Relaxed structures: Cu2ZnGeSe4

In Cu2ZnGeSe4, every Zn atom was replaced by Ca or Co. Each began in the structure of Cu2ZnGeSe4, and the atoms and the lattice relaxed within its symmetry.

Cu2ZnGeSe4 (I-42m), relaxed in SOGGA (VASP):
{"group": "I-42m", "cell": {"a": 5.539, "c": 11.043}, "sites": [["Cu", "4d", 0, 0.5, 0.25], ["Ge", "2b", 0, 0, 0.5], ["Se", "8i", 0.2465, 0.2465, 0.6308], ["Zn", "2a", 0, 0, 0]]}

Cu2CaGeSe4 (I-42m), relaxed in PBEsol (VASP):
{"group": "I-42m", "cell": {"a": 6.106, "c": 10.085}, "sites": [["Ca", "2a", 0, 0, 0], ["Cu", "4d", 0, 0.5, 0.25], ["Ge", "2b", 0, 0, 0.5], ["Se", "8i", 0.2182, 0.2182, 0.6449]]}

Cu2CaGeSe4 (I-42m), relaxed in SOGGA (VASP):
{"group": "I-42m", "cell": {"a": 6.131, "c": 9.828}, "sites": [["Ca", "2a", 0, 0, 0], ["Cu", "4d", 0, 0.5, 0.25], ["Ge", "2b", 0, 0, 0.5], ["Se", "8i", 0.2173, 0.2173, 0.6466]]}

Cu2CoGeSe4 (I-42m), spin-polarized, not the ground state, relaxed in r2SCAN (VASP):
{"group": "I-42m", "cell": {"a": 5.547, "c": 11.093}, "sites": [["Co", "2a", 0, 0, 0], ["Cu", "4d", 0, 0.5, 0.25], ["Ge", "2b", 0, 0, 0.5], ["Se", "8i", 0.2495, 0.2495, 0.1274]]}

Cu2CoGeSe4 (I-42m), spin-polarized, not the ground state, relaxed in PBEsol (VASP):
{"group": "I-42m", "cell": {"a": 5.494, "c": 10.93}, "sites": [["Co", "2a", 0, 0, 0], ["Cu", "4d", 0, 0.5, 0.25], ["Ge", "2b", 0, 0, 0.5], ["Se", "8i", 0.2385, 0.2385, 0.127]]}

Cu2CoGeSe4 (I-42m), spin-polarized, not the ground state, relaxed in SOGGA (VASP):
{"group": "I-42m", "cell": {"a": 5.469, "c": 10.873}, "sites": [["Co", "2a", 0, 0, 0], ["Cu", "4d", 0, 0.5, 0.25], ["Ge", "2b", 0, 0, 0.5], ["Se", "8i", 0.2385, 0.2385, 0.127]]}
